Monoclinic HgPb2SnS4 from first principles

This crystal was built from Pb3SnTe4 (Cmmm; itself made from PbTe by substitution) by replacing Te by S, then replacing 33.3% of the Pb by Hg in an ordered pattern.

Method
PBEsol: plane-wave DFT (our DFT code), gave the structure
SevenNet-0: machine-learned potential, relaxed for itself
r2SCAN: meta-GGA DFT (our DFT code), relaxed for itself

Computing times, on virtual CPUs of a shared Intel Xeon (Granite Rapids) server
Method | k-points | One run
PBEsol (our DFT code) | 6×6×10 | 4.3 min on 1 CPU
r2SCAN (our DFT code) | 6×6×10 | 3 min on 1 CPU
HSE06 (our DFT code) | 3×3×6 | 2.2 min on 4 CPUs
SevenNet-0 | n/a | under 1 s on 1 CPU
One run is the wall time to compute the 8-atom cell from scratch, at fixed geometry with those k-points, plus any analysis of its bands, orbitals and charges, which differs between methods.

A machine-learned potential finds that this structure, once disturbed, distorts and gains at least 21 meV per atom. The density of states is a broadened average over interpolated bands, and can be 20% or more from the value at the Fermi level itself. The formation energy's elemental references include the S8 molecule.

Structure
The crystal is monoclinic (P2/m). Its primitive cell in extended XYZ format, in Å:
8
Lattice="4.0246 -5.7638 0 4.0598 5.7882 0 0 0 4.0654" pbc="T T T"
Sn 4.042 0.012 2.033
S 2.074 0.047 0
S 3.931 2.864 2.033
S 4.154 -2.84 2.033
S 6.011 -0.022 0
Hg 2.03 2.894 0
Pb 0 0 2.033
Pb 2.012 -2.882 0

Stability
At 0 K, PBEsol finds no imaginary vibration at the zone centre, though local-orbital PBE in the program CP2K finds it unstable, with imaginary vibration at the zone centre (down to 27i cm⁻¹).

Properties
Property | PBEsol | SevenNet-0 | r2SCAN
Formation energy (eV/atom) | −0.399 | −0.346 | n/a
Volume per atom (Å³) | 23.73 | 25.11 | 24.61
Density of states within 0.4 eV of E_F (states/eV per atom) | 0.18 | n/a | 0.14

It has no band gap in PBEsol.